Relaxed structures: Al2NP

Hydrostatic pressure was applied to Al2NP. The atoms and the lattice relaxed at each pressure.

Al2NP (P3m1), at 5 GPa, relaxed in LDA (GPAW):
{"group": "P3m1", "cell": {"a": 3.388, "c": 5.676}, "sites": [["Al", "1a", 0, 0, 0.0503], ["Al", "1b", "1/3", "2/3", 0.461], ["N", "1a", 0, 0, 0.3803], ["P", "1b", "1/3", "2/3", 0.8684]]}

Al2NP (P3m1), at 10 GPa, relaxed in LDA (GPAW):
{"group": "P3m1", "cell": {"a": 3.346, "c": 5.628}, "sites": [["Al", "1a", 0, 0, 0.0511], ["Al", "1b", "1/3", "2/3", 0.4605], ["N", "1a", 0, 0, 0.3815], ["P", "1b", "1/3", "2/3", 0.8668]]}

Al2NP (P3m1), at 15 GPa, relaxed in LDA (GPAW):
{"group": "P3m1", "cell": {"a": 3.31, "c": 5.584}, "sites": [["Al", "1a", 0, 0, 0.0519], ["Al", "1b", "1/3", "2/3", 0.46], ["N", "1a", 0, 0, 0.3826], ["P", "1b", "1/3", "2/3", 0.8655]]}
